Relaxed structures: RbPtO6I

One point defect at a time was put into RbPtO6I: O vacancy; O interstitial; Pt interstitial. The perfect cell has 27 atoms. Its lattice was held, and the atoms relaxed.

A neutral O vacancy in RbPtO6I (P312), 27-atom cell, relaxed in HSE06:
26
Lattice="5.1654 0 6.4454 -2.5827 4.4733 6.4454 -2.5827 -4.4733 6.4454" pbc="T T T"
O -0.899 -1.64 4.269
O -1.003 1.601 4.274
Rb -0.061 -0.068 6.522
O -1.599 -2.851 8.615
O 3.204 0.077 8.576
O 1.023 1.67 8.568
O -1.705 2.796 8.599
O 0.86 -1.752 8.658
O -1.873 0.089 8.664
Pt -0.008 3.017 9.612
I -0.005 -3.115 9.692
Pt -2.557 -1.488 9.692
Pt 2.557 -1.496 9.669
I -2.589 1.51 9.697
I 2.597 1.507 9.652
O 1.627 -2.887 10.726
O 1.885 0.094 10.697
O 1.684 2.814 10.682
O -0.906 -1.72 10.756
O -3.222 0.088 10.764
O -1.033 1.735 10.763
Rb -5.099 0.012 12.903
Rb 0.018 -0.01 12.856
O -1.891 0.042 14.907
O 0.913 -1.679 15.055
O 1.01 1.607 15.083

A neutral O vacancy in RbPtO6I (P312), 27-atom cell, relaxed in PBEsol:
26
Lattice="5.1981 0 6.3596 -2.599 4.5017 6.3596 -2.599 -4.5017 6.3596" pbc="T T T"
O -0.932 -1.63 4.246
O -0.982 1.618 4.25
Rb -0.049 -0.071 6.437
O 3.239 0.046 8.429
O 1.065 1.708 8.368
O -1.632 -2.868 8.489
O 0.878 -1.753 8.51
O -1.87 0.069 8.535
O -1.71 2.821 8.456
Pt 2.57 -1.5 9.535
I 2.62 1.522 9.513
Pt -0.022 3.003 9.477
I -0.002 -3.14 9.577
Pt -2.567 -1.496 9.575
I -2.623 1.517 9.574
O 1.671 -2.895 10.614
O -0.919 -1.695 10.646
O 1.878 0.074 10.565
O 1.667 2.834 10.564
O -3.255 0.058 10.658
O -1.032 1.773 10.67
Rb -5.14 0.007 12.733
Rb 0.008 -0.013 12.692
O -1.916 0.014 14.692
O 0.957 -1.666 14.83
O 0.983 1.616 14.855

A neutral O vacancy in RbPtO6I (P312), 27-atom cell, relaxed in r2SCAN:
26
Lattice="5.1886 0 6.4083 -2.5943 4.4935 6.4083 -2.5943 -4.4935 6.4083" pbc="T T T"
O -0.911 -1.641 4.264
O -1.001 1.607 4.268
Rb -0.035 -0.062 6.472
O 3.23 0.068 8.511
O 1.045 1.676 8.482
O -1.718 2.815 8.536
O -1.619 -2.869 8.555
O 0.86 -1.753 8.589
O -1.872 0.088 8.602
I -0.006 -3.131 9.639
Pt -2.567 -1.494 9.641
Pt 2.566 -1.501 9.611
I -2.607 1.516 9.644
I 2.609 1.516 9.592
Pt -0.016 3.023 9.561
O 1.883 0.091 10.646
O 1.688 2.827 10.64
O 1.644 -2.903 10.682
O -0.911 -1.711 10.715
O -3.245 0.082 10.722
O -1.039 1.746 10.728
Rb -5.127 0.001 12.828
Rb 0.022 -0.006 12.786
O -1.903 0.04 14.81
O 0.925 -1.677 14.953
O 1.004 1.607 14.979

A neutral O vacancy in RbPtO6I (P312), 27-atom cell, relaxed in r2SCAN+D3(BJ):
26
Lattice="5.1778 0 6.3369 -2.5889 4.4841 6.3369 -2.5889 -4.4841 6.3369" pbc="T T T"
O -0.911 -1.637 4.228
O -1.001 1.601 4.232
Rb -0.007 -0.058 6.386
O 3.221 0.068 8.403
O 1.038 1.671 8.38
O -1.715 2.812 8.431
O -1.619 -2.868 8.451
O 0.852 -1.747 8.484
O -1.862 0.087 8.498
I -0.008 -3.128 9.53
Pt -2.562 -1.492 9.536
Pt 2.558 -1.5 9.503
I -2.599 1.514 9.538
I 2.6 1.513 9.485
Pt -0.016 3.026 9.458
O 1.876 0.09 10.538
O 1.687 2.825 10.535
O 1.638 -2.903 10.573
O -0.911 -1.717 10.613
O -3.237 0.082 10.616
O -1.037 1.747 10.626
Rb 0.028 -0.003 12.642
Rb -5.122 -0.002 12.684
O -1.898 0.042 14.628
O 0.921 -1.672 14.776
O 1.003 1.602 14.801

A neutral O interstitial in RbPtO6I (P312), 27-atom cell, relaxed in HSE06:
28
Lattice="5.1654 0 6.4454 -2.5827 4.4733 6.4454 -2.5827 -4.4733 6.4454" pbc="T T T"
O -0.956 -1.61 4.378
O 1.97 0.062 4.431
O -1.142 1.745 4.42
Rb 0.134 0.134 6.43
Rb -2.546 -4.417 6.458
O -2.281 0.566 8.069
O -1.479 -0.489 8.497
O 0.994 1.704 8.626
O 0.834 -1.66 8.733
O 3.197 0.122 8.71
O -1.769 3.045 8.728
O -1.582 -3.023 8.796
I -2.688 1.666 9.649
Pt -2.555 -1.573 9.701
I 2.537 1.567 9.731
Pt -0.036 3.029 9.714
I 0.014 -2.984 9.811
Pt 2.494 -1.383 9.787
O -3.237 0.133 10.573
O -1.067 1.581 10.617
O -0.936 -1.73 10.849
O 1.811 0.189 10.807
O 1.631 2.861 10.752
O 1.554 -2.77 10.871
Rb -0.003 0.06 12.968
O 0.926 -1.713 15.071
O 0.873 1.796 15.116
O -1.855 0.11 15.193

A neutral O interstitial in RbPtO6I (P312), 27-atom cell, relaxed in PBEsol:
28
Lattice="5.1981 0 6.3596 -2.599 4.5017 6.3596 -2.599 -4.5017 6.3596" pbc="T T T"
O -0.979 -1.598 4.342
O 1.98 0.039 4.406
O -1.139 1.782 4.411
Rb 0.132 0.147 6.337
Rb -2.558 -4.446 6.365
O -2.319 0.524 7.895
O -1.486 -0.499 8.361
O 0.979 1.722 8.478
O 0.844 -1.64 8.591
O 3.231 0.105 8.564
O -1.748 3.082 8.579
O -1.619 -3.043 8.659
I -2.708 1.674 9.518
Pt -2.57 -1.583 9.581
I 2.557 1.581 9.602
Pt -0.035 3.046 9.585
I 0.014 -3.002 9.685
Pt 2.509 -1.389 9.653
O -3.255 0.116 10.48
O -1.043 1.593 10.5
O 1.625 2.889 10.643
O -0.958 -1.732 10.748
O 1.821 0.168 10.692
O 1.587 -2.774 10.757
Rb -0.007 0.053 12.794
O 0.958 -1.706 14.842
O 0.848 1.799 14.889
O -1.859 0.091 14.964

A neutral O interstitial in RbPtO6I (P312), 27-atom cell, relaxed in r2SCAN:
28
Lattice="5.1886 0 6.4083 -2.5943 4.4935 6.4083 -2.5943 -4.4935 6.4083" pbc="T T T"
O -0.961 -1.609 4.369
O 1.979 0.055 4.426
O -1.149 1.758 4.421
Rb -2.556 -4.437 6.419
Rb 0.132 0.143 6.39
O -2.306 0.547 7.988
O -1.47 -0.49 8.447
O 3.222 0.122 8.642
O 0.994 1.71 8.553
O -1.596 -3.043 8.736
O 0.834 -1.658 8.665
O -1.774 3.065 8.66
I -2.705 1.671 9.593
Pt -2.563 -1.58 9.652
Pt 2.504 -1.385 9.728
I 2.55 1.578 9.673
Pt -0.037 3.039 9.655
I 0.016 -2.999 9.758
O -3.259 0.131 10.538
O -1.063 1.579 10.567
O 1.637 2.881 10.705
O 1.57 -2.782 10.825
O -0.938 -1.737 10.814
O 1.813 0.189 10.758
Rb -0.008 0.06 12.891
O 0.938 -1.71 14.968
O 0.865 1.798 15.013
O -1.857 0.106 15.089

A neutral O interstitial in RbPtO6I (P312), 27-atom cell, relaxed in r2SCAN+D3(BJ):
28
Lattice="5.1778 0 6.3369 -2.5889 4.4841 6.3369 -2.5889 -4.4841 6.3369" pbc="T T T"
O -0.959 -1.606 4.332
O 1.979 0.054 4.39
O -1.147 1.754 4.387
Rb -2.548 -4.426 6.346
Rb 0.135 0.14 6.319
O -2.305 0.544 7.882
O -1.465 -0.489 8.346
O 0.993 1.706 8.444
O 3.219 0.123 8.533
O -1.594 -3.039 8.633
O 0.83 -1.652 8.557
O -1.772 3.058 8.554
Pt -2.558 -1.576 9.549
I -2.7 1.665 9.485
Pt -0.037 3.032 9.547
Pt 2.499 -1.381 9.62
I 2.546 1.576 9.565
I 0.017 -2.993 9.651
O -3.255 0.13 10.433
O -1.06 1.572 10.457
O 1.807 0.19 10.648
O 1.634 2.877 10.597
O 1.568 -2.774 10.717
O -0.935 -1.734 10.71
Rb -0.017 0.064 12.745
O 0.937 -1.703 14.79
O 0.861 1.793 14.834
O -1.852 0.106 14.911

A neutral Pt interstitial in RbPtO6I (P312), 27-atom cell, relaxed in HSE06:
28
Lattice="5.1654 0 6.4454 -2.5827 4.4733 6.4454 -2.5827 -4.4733 6.4454" pbc="T T T"
O 2.003 0.067 4.154
O -0.825 -1.651 4.316
O -0.956 1.59 4.322
Rb 4.783 -0.061 6.402
Rb 0.092 0.019 6.445
O -1.54 -2.777 8.574
O 1.009 -1.651 8.575
O 3.374 0.057 8.647
O 1.14 1.59 8.569
O -1.636 2.756 8.602
O -1.819 0.067 8.737
I 0.062 -2.95 9.576
Pt 0.102 2.981 9.57
Pt 2.675 -1.508 9.668
I 2.675 1.481 9.668
Pt -2.5 -1.493 9.767
I -2.461 1.523 9.761
O 1.652 -2.926 10.619
O -0.763 -1.718 10.734
O 1.976 0.057 10.689
O 1.764 2.794 10.667
O -0.858 1.697 10.762
O -3.108 0.07 10.952
Rb 0.567 -0.061 12.934
Pt -2.49 0.109 12.891
O -1.873 0.07 14.83
O 1.003 -1.679 15.115
O 1.116 1.548 15.163

A neutral Pt interstitial in RbPtO6I (P312), 27-atom cell, relaxed in PBEsol:
28
Lattice="5.1981 0 6.3596 -2.599 4.5017 6.3596 -2.599 -4.5017 6.3596" pbc="T T T"
O 2.011 0.038 4.128
O -0.86 -1.609 4.289
O -0.937 1.598 4.29
Rb 4.801 -0.023 6.31
Rb 0.093 0.024 6.36
O -1.573 -2.765 8.393
O 1.046 -1.609 8.43
O 1.123 1.598 8.429
O -1.619 2.785 8.45
O 3.404 0.045 8.502
O -1.825 0.038 8.591
I 0.059 -2.953 9.444
Pt 0.114 2.996 9.445
Pt 2.692 -1.502 9.539
I 2.692 1.493 9.539
Pt -2.528 -1.506 9.634
I -2.472 1.549 9.635
O 1.694 -2.909 10.518
O -0.795 -1.717 10.629
O 1.98 0.045 10.577
O 1.768 2.833 10.556
O -0.841 1.736 10.686
O -3.186 -0.039 10.901
Pt -2.506 -0.006 12.719
Rb 0.583 -0.023 12.768
O -1.826 -0.039 14.537
O 1.017 -1.669 14.882
O 1.091 1.593 14.92

A neutral Pt interstitial in RbPtO6I (P312), 27-atom cell, relaxed in r2SCAN:
28
Lattice="5.1886 0 6.4083 -2.5943 4.4935 6.4083 -2.5943 -4.4935 6.4083" pbc="T T T"
O 2.007 0.059 4.146
O -0.836 -1.635 4.31
O -0.958 1.593 4.317
Rb 4.792 -0.05 6.361
Rb 0.093 0.025 6.408
O -1.547 -2.783 8.484
O 1.021 -1.635 8.507
O 1.143 1.593 8.499
O -1.639 2.774 8.528
O 3.399 0.057 8.584
O -1.822 0.059 8.671
I 0.06 -2.954 9.521
Pt 0.111 2.993 9.512
Pt 2.687 -1.509 9.612
I 2.687 1.488 9.612
Pt -2.52 -1.5 9.713
I -2.469 1.54 9.704
O 1.672 -2.931 10.578
O 1.975 0.057 10.641
O 1.775 2.812 10.623
O -0.77 -1.719 10.696
O -0.862 1.711 10.741
O -3.165 0.031 10.939
Pt -2.502 0.062 12.817
Rb 0.582 -0.05 12.864
O -1.839 0.031 14.694
O 1.005 -1.681 15.01
O 1.108 1.563 15.055

A neutral Pt interstitial in RbPtO6I (P312), 27-atom cell, relaxed in r2SCAN+D3(BJ):
28
Lattice="5.1778 0 6.3369 -2.5889 4.4841 6.3369 -2.5889 -4.4841 6.3369" pbc="T T T"
O 2.002 0.06 4.122
O -0.831 -1.634 4.27
O -0.952 1.59 4.276
Rb 0.092 0.023 6.337
Rb 4.795 -0.048 6.294
O -1.538 -2.787 8.378
O 1.016 -1.634 8.404
O 1.137 1.59 8.397
O -1.632 2.775 8.422
O 3.389 0.056 8.477
O -1.817 0.06 8.551
I 0.061 -2.948 9.423
Pt 0.111 2.987 9.416
Pt 2.681 -1.506 9.505
I 2.681 1.484 9.505
Pt -2.515 -1.497 9.595
I -2.465 1.536 9.587
O 1.67 -2.922 10.478
O 1.973 0.056 10.534
O 1.773 2.803 10.523
O -0.772 -1.709 10.589
O -0.866 1.697 10.633
O -3.173 0.035 10.804
Rb 0.568 -0.048 12.717
Pt -2.496 0.066 12.674
O -1.82 0.035 14.544
O 1 -1.682 14.825
O 1.104 1.562 14.869
